Relaxed structures: NbRuRhPt

In NbRuRhPt, every Nb atom was replaced by V or W. Each began in the structure of NbRuRhPt, and the atoms and the lattice relaxed within its symmetry.

NbRuRhPt (Pmmm), relaxed in PBEsol (VASP):
{"group": "Pmmm", "cell": {"a": 3.796, "b": 3.862, "c": 3.959}, "sites": [["Nb", "1a", 0, 0, 0], ["Pt", "1g", 0, 0.5, 0.5], ["Rh", "1d", 0.5, 0, 0.5], ["Ru", "1f", 0.5, 0.5, 0]]}

NbRuRhPt (Pmmm), relaxed in LDA (GPAW):
{"group": "Pmmm", "cell": {"a": 3.771, "b": 3.836, "c": 3.93}, "sites": [["Nb", "1a", 0, 0, 0], ["Pt", "1g", 0, 0.5, 0.5], ["Rh", "1d", 0.5, 0, 0.5], ["Ru", "1f", 0.5, 0.5, 0]]}

NbRuRhPt (Pmmm), relaxed in r2SCAN-L (VASP):
{"group": "Pmmm", "cell": {"a": 3.839, "b": 3.906, "c": 4.009}, "sites": [["Nb", "1a", 0, 0, 0], ["Pt", "1g", 0, 0.5, 0.5], ["Rh", "1d", 0.5, 0, 0.5], ["Ru", "1f", 0.5, 0.5, 0]]}

VRuRhPt (Pmmm), relaxed in PBEsol (VASP):
{"group": "Pmmm", "cell": {"a": 3.736, "b": 3.761, "c": 3.856}, "sites": [["Pt", "1g", 0, 0.5, 0.5], ["Rh", "1d", 0.5, 0, 0.5], ["Ru", "1f", 0.5, 0.5, 0], ["V", "1a", 0, 0, 0]]}

VRuRhPt (Pmmm), relaxed in LDA (GPAW):
{"group": "Pmmm", "cell": {"a": 3.71, "b": 3.738, "c": 3.827}, "sites": [["Pt", "1g", 0, 0.5, 0.5], ["Rh", "1d", 0.5, 0, 0.5], ["Ru", "1f", 0.5, 0.5, 0], ["V", "1a", 0, 0, 0]]}

VRuRhPt (Pmmm), relaxed in r2SCAN-L (VASP):
{"group": "Pmmm", "cell": {"a": 3.778, "b": 3.803, "c": 3.905}, "sites": [["Pt", "1g", 0, 0.5, 0.5], ["Rh", "1d", 0.5, 0, 0.5], ["Ru", "1f", 0.5, 0.5, 0], ["V", "1a", 0, 0, 0]]}

WRuRhPt (Pmmm), relaxed in PBEsol (VASP):
{"group": "Pmmm", "cell": {"a": 3.766, "b": 3.834, "c": 3.94}, "sites": [["Pt", "1g", 0, 0.5, 0.5], ["Rh", "1d", 0.5, 0, 0.5], ["Ru", "1f", 0.5, 0.5, 0], ["W", "1a", 0, 0, 0]]}

WRuRhPt (Pmmm), relaxed in LDA (GPAW):
{"group": "Pmmm", "cell": {"a": 3.741, "b": 3.809, "c": 3.912}, "sites": [["Pt", "1g", 0, 0.5, 0.5], ["Rh", "1d", 0.5, 0, 0.5], ["Ru", "1f", 0.5, 0.5, 0], ["W", "1a", 0, 0, 0]]}

WRuRhPt (Pmmm), relaxed in r2SCAN-L (VASP):
{"group": "Pmmm", "cell": {"a": 3.804, "b": 3.875, "c": 3.989}, "sites": [["Pt", "1g", 0, 0.5, 0.5], ["Rh", "1d", 0.5, 0, 0.5], ["Ru", "1f", 0.5, 0.5, 0], ["W", "1a", 0, 0, 0]]}

WRuRhPt (Pmmm), held on the lattice of NbRuRhPt, relaxed in PBEsol (VASP):
{"group": "Pmmm", "cell": {"a": 3.796, "b": 3.862, "c": 3.959}, "sites": [["Pt", "1g", 0, 0.5, 0.5], ["Rh", "1d", 0.5, 0, 0.5], ["Ru", "1f", 0.5, 0.5, 0], ["W", "1a", 0, 0, 0]]}

WRuRhPt (Pmmm), held on the lattice of NbRuRhPt, relaxed in LDA (GPAW):
{"group": "Pmmm", "cell": {"a": 3.771, "b": 3.837, "c": 3.93}, "sites": [["Pt", "1g", 0, 0.5, 0.5], ["Rh", "1d", 0.5, 0, 0.5], ["Ru", "1f", 0.5, 0.5, 0], ["W", "1a", 0, 0, 0]]}

WRuRhPt (Pmmm), held on the lattice of NbRuRhPt, relaxed in r2SCAN (VASP):
{"group": "Pmmm", "cell": {"a": 3.818, "b": 3.885, "c": 3.989}, "sites": [["Pt", "1g", 0, 0.5, 0.5], ["Rh", "1d", 0.5, 0, 0.5], ["Ru", "1f", 0.5, 0.5, 0], ["W", "1a", 0, 0, 0]]}

WRuRhPt (Pmmm), held on the lattice of NbRuRhPt, relaxed in r2SCAN-L (VASP):
{"group": "Pmmm", "cell": {"a": 3.839, "b": 3.906, "c": 4.009}, "sites": [["Pt", "1g", 0, 0.5, 0.5], ["Rh", "1d", 0.5, 0, 0.5], ["Ru", "1f", 0.5, 0.5, 0], ["W", "1a", 0, 0, 0]]}
